Monoclinic LuTaN2O from first principles

LuTaN2O was built from LaTaN2O (P21/c) by replacing La by Lu.

The geometry is from PBEsol (VASP, 520 eV cutoff) under symmetry constraints. Single-point runs followed with the hybrid HSE06 (VASP) and r2SCAN (VASP). Values from the machine-learned potential MACE-MPA-0 follow a separate relaxation.

Computing times, on virtual CPUs of a shared Intel Xeon server
Method | k-points | One run
PBEsol (VASP) | 4×4×3 | 5.2 min on 2 CPUs
r2SCAN (VASP) | 4×4×3 | 3.4 min on 6 CPUs
MVS (VASP) | 4×4×3 | 3.3 min on 6 CPUs
r2SCAN0 (VASP) | 2×2×2 | 12 min on 16 CPUs
HSE06 (VASP) | 2×2×2 | 11 min on 16 CPUs
HSE06+BSE (VASP) | 5×5×3 | 62 min on 16 CPUs
MACE-MPA-0 | n/a | under 1 s on 1 CPU
One run is the wall time to compute the 20-atom cell from scratch, at fixed geometry with those k-points, plus any analysis of its bands, orbitals and charges, which differs between methods. The time of a method with +BSE in its name includes its semilocal bands and screening, but not the run whose gap it borrows.

Monoclinic, P21/c (No. 14), with a = 5.750 Å, b = 5.549 Å, c = 7.616 Å, β = 90.3°
N 4e (0.211, 0.334, 0.498), 4e (0.586, 0.399, 0.221)
O 4e (0.057, 0.529, 0.201)
Lu 4e (0.821, 0.238, 0.011)
Ta 4e (0.291, 0.234, 0.250)

Lu has 3 N at 2.25 to 2.29 and 3 O at 2.19 to 2.57 Å; Ta has 4 N at 1.94 to 2.02 and 2 O at 2.15 to 2.33 Å.

At 0 K, MACE-MPA-0 finds no imaginary vibration in a supercell of 80 atoms.

Property | Method and value
Band gap (eV) | PBEsol gives 1.98, HSE06 gives 3.10, r2SCAN gives 2.38
Formation energy (eV/atom) | PBEsol gives −2.031, MACE-MPA-0 gives −2.069
Volume per atom (Å³) | PBEsol gives 12.15, MACE-MPA-0 gives 12.52
Bulk modulus (GPa) | MACE-MPA-0 gives 180
Harmonic-mean electron mass (m_e) | PBEsol gives 0.708, r2SCAN gives 0.764
Harmonic-mean hole mass (m_e) | PBEsol gives 1.38, r2SCAN gives 1.38

In PBEsol the gap is indirect; the valence edge is mainly N p; the conduction edge is mainly Ta d. r2SCAN0 typically makes a semiconductor's gap 0.7 eV too wide. The hybrid r2SCAN0 in the program VASP disagrees on the band gap, giving 4.05 eV. Excitons were added by the Bethe-Salpeter equation (HSE06+BSE, in VASP), on r2SCAN bands moved rigidly to the gap of HSE06. The equation's k-mesh and limited bands can put its refractive index 5% off, or 10% near the absorption edge. HSE06's gap is often 1 to 3 eV too narrow in a wide-gap crystal, and about 1 eV in a thin film, which puts the excitons too low by as much, and an index up to 15% too high. In HSE06+BSE, the mean refractive index at 589 nm is 2.92.